Relaxed structures: Mg6MnO8

A uniaxial stress strained Mg6MnO8 along [001]. Positive strain is tensile. The atoms and the rest of the lattice relaxed, so that the only stress is the imposed one.

Mg6MnO8 (Fm-3m), spin-polarized, relaxed in PBEsol (VASP):
{"group": "Fm-3m", "cell": {"a": 8.365}, "sites": [["Mg", "24d", 0, 0.25, 0.25], ["Mn", "4a", 0, 0, 0], ["O", "8c", 0.25, 0.25, 0.25], ["O", "24e", 0, 0, 0.2285]]}

Mg6MnO8 (Fm-3m), spin-polarized, relaxed in BEEF-vdW (VASP):
{"group": "Fm-3m", "cell": {"a": 8.475}, "sites": [["Mg", "24d", 0, 0.25, 0.25], ["Mn", "4a", 0, 0, 0], ["O", "8c", 0.25, 0.25, 0.25], ["O", "24e", 0, 0, 0.2288]]}

Mg6MnO8 (Fm-3m), -1% uniaxial strain along [001], spin-polarized, relaxed in PBEsol (VASP):
{"group": "I4/mmm", "cell": {"a": 5.929, "c": 8.282}, "sites": [["Mg", "4c", 0, 0.5, 0], ["Mg", "8f", 0.25, 0.25, 0.25], ["Mn", "2a", 0, 0, 0], ["O", "4d", 0, 0.5, 0.25], ["O", "4e", 0, 0, 0.2302], ["O", "8h", 0.228, 0.228, 0]]}

Mg6MnO8 (Fm-3m), -1% uniaxial strain along [001], spin-polarized, relaxed in BEEF-vdW (VASP):
{"group": "I4/mmm", "cell": {"a": 6.008, "c": 8.39}, "sites": [["Mg", "4c", 0, 0.5, 0], ["Mg", "8f", 0.25, 0.25, 0.25], ["Mn", "2a", 0, 0, 0], ["O", "4d", 0, 0.5, 0.25], ["O", "4e", 0, 0, 0.2304], ["O", "8h", 0.2283, 0.2283, 0]]}

Mg6MnO8 (Fm-3m), -0.5% uniaxial strain along [001], spin-polarized, relaxed in PBEsol (VASP):
{"group": "I4/mmm", "cell": {"a": 5.922, "c": 8.323}, "sites": [["Mg", "4c", 0, 0.5, 0], ["Mg", "8f", 0.25, 0.25, 0.25], ["Mn", "2a", 0, 0, 0], ["O", "4d", 0, 0.5, 0.25], ["O", "4e", 0, 0, 0.2293], ["O", "8h", 0.2283, 0.2283, 0]]}

Mg6MnO8 (Fm-3m), -0.5% uniaxial strain along [001], spin-polarized, relaxed in BEEF-vdW (VASP):
{"group": "I4/mmm", "cell": {"a": 6.0, "c": 8.432}, "sites": [["Mg", "4c", 0, 0.5, 0], ["Mg", "8f", 0.25, 0.25, 0.25], ["Mn", "2a", 0, 0, 0], ["O", "4d", 0, 0.5, 0.25], ["O", "4e", 0, 0, 0.2296], ["O", "8h", 0.2286, 0.2286, 0]]}

Mg6MnO8 (Fm-3m), +0.5% uniaxial strain along [001], spin-polarized, relaxed in PBEsol (VASP):
{"group": "I4/mmm", "cell": {"a": 5.908, "c": 8.407}, "sites": [["Mg", "4c", 0, 0.5, 0], ["Mg", "8f", 0.25, 0.25, 0.25], ["Mn", "2a", 0, 0, 0], ["O", "4d", 0, 0.5, 0.25], ["O", "4e", 0, 0, 0.2277], ["O", "8h", 0.2287, 0.2287, 0]]}

Mg6MnO8 (Fm-3m), +0.5% uniaxial strain along [001], spin-polarized, relaxed in BEEF-vdW (VASP):
{"group": "I4/mmm", "cell": {"a": 5.985, "c": 8.517}, "sites": [["Mg", "4c", 0, 0.5, 0], ["Mg", "8f", 0.25, 0.25, 0.25], ["Mn", "2a", 0, 0, 0], ["O", "4d", 0, 0.5, 0.25], ["O", "4e", 0, 0, 0.228], ["O", "8h", 0.2291, 0.2291, 0]]}

Mg6MnO8 (Fm-3m), +1% uniaxial strain along [001], spin-polarized, relaxed in PBEsol (VASP):
{"group": "I4/mmm", "cell": {"a": 5.902, "c": 8.449}, "sites": [["Mg", "4c", 0, 0.5, 0], ["Mg", "8f", 0.25, 0.25, 0.25], ["Mn", "2a", 0, 0, 0], ["O", "4d", 0, 0.5, 0.25], ["O", "4e", 0, 0, 0.2268], ["O", "8h", 0.2289, 0.2289, 0]]}

Mg6MnO8 (Fm-3m), +1% uniaxial strain along [001], spin-polarized, relaxed in BEEF-vdW (VASP):
{"group": "I4/mmm", "cell": {"a": 5.978, "c": 8.56}, "sites": [["Mg", "4c", 0, 0.5, 0], ["Mg", "8f", 0.25, 0.25, 0.25], ["Mn", "2a", 0, 0, 0], ["O", "4d", 0, 0.5, 0.25], ["O", "4e", 0, 0, 0.2272], ["O", "8h", 0.2293, 0.2293, 0]]}

Mg6MnO8 (Fm-3m), +1% uniaxial strain along [001], other dimensions held, spin-polarized, relaxed in PBEsol (VASP):
{"group": "I4/mmm", "cell": {"a": 5.915, "c": 8.449}, "sites": [["Mg", "4c", 0, 0.5, 0], ["Mg", "8f", 0.25, 0.25, 0.25], ["Mn", "2a", 0, 0, 0], ["O", "4d", 0, 0.5, 0.25], ["O", "4e", 0, 0, 0.2269], ["O", "8h", 0.2286, 0.2286, 0]]}

Mg6MnO8 (Fm-3m), +1% uniaxial strain along [001], other dimensions held, spin-polarized, relaxed in BEEF-vdW (VASP):
{"group": "I4/mmm", "cell": {"a": 5.993, "c": 8.56}, "sites": [["Mg", "4c", 0, 0.5, 0], ["Mg", "8f", 0.25, 0.25, 0.25], ["Mn", "2a", 0, 0, 0], ["O", "4d", 0, 0.5, 0.25], ["O", "4e", 0, 0, 0.2273], ["O", "8h", 0.2289, 0.2289, 0]]}
